BaCaRu2O6 (I-42m)

This crystal was built from SrCaRu2O6 (I-42m; itself made from SrRuO3 by substitution) by replacing Sr by Ba.

Method
PBE: plane-wave DFT (VASP), gave the structure
MACE-MPA-0: machine-learned potential, relaxed for itself

Computing times, on virtual CPUs of a shared server
Method | k-points | One run
PBE (VASP) | 8×8×8 | 2.5 min on 4 CPUs
MACE-MPA-0 | n/a | under 1 s on 1 CPU
One run is the wall time to compute the 10-atom cell from scratch, at fixed geometry with those k-points, plus any analysis of its bands, orbitals and charges, which differs between methods.

The density of states is a broadened average over interpolated bands, and can be 20% or more from the value at the Fermi level itself. PBE often misses the gap of magnetic compounds like this one. Bulk BaCaRu2O6 was computed with parallel spins. At its relaxed geometry under PBE, the lower of two antiparallel starts ends about 20 meV per magnetic atom higher, and no other order was tried.

Structure
The crystal is tetragonal (I-42m). Its primitive cell in extended XYZ format, in Å:
10
Lattice="4.0332 -2.7917 -2.7917 4.0332 2.7917 2.7917 -4.0332 -2.7917 2.7917" pbc="T T T"
O -2.188 -1.669 1.669
O 6.222 1.122 1.122
O 6.222 -1.122 -1.122
O 1.845 -1.122 1.122
O 0 0 2.792
O 0 -2.792 0
Ca 0 0 0
Ba 4.033 0 0
Ru 2.017 -2.792 0
Ru 2.017 0 2.792

Properties
Formation energy (eV/atom): PBE gives −1.747, MACE-MPA-0 gives −1.869
Spin moment per atom (μB): PBE gives 0.39
Volume per atom (Å³): PBE gives 12.57, MACE-MPA-0 gives 12.67
Density of states at E_F (states/eV per atom): PBE gives 0.43

It has no band gap in PBE, and the states at the Fermi level are mainly Ru d and O p.

Stability
At 0 K, MACE-MPA-0 finds it unstable, with imaginary vibration at the zone centre (down to 103i cm⁻¹).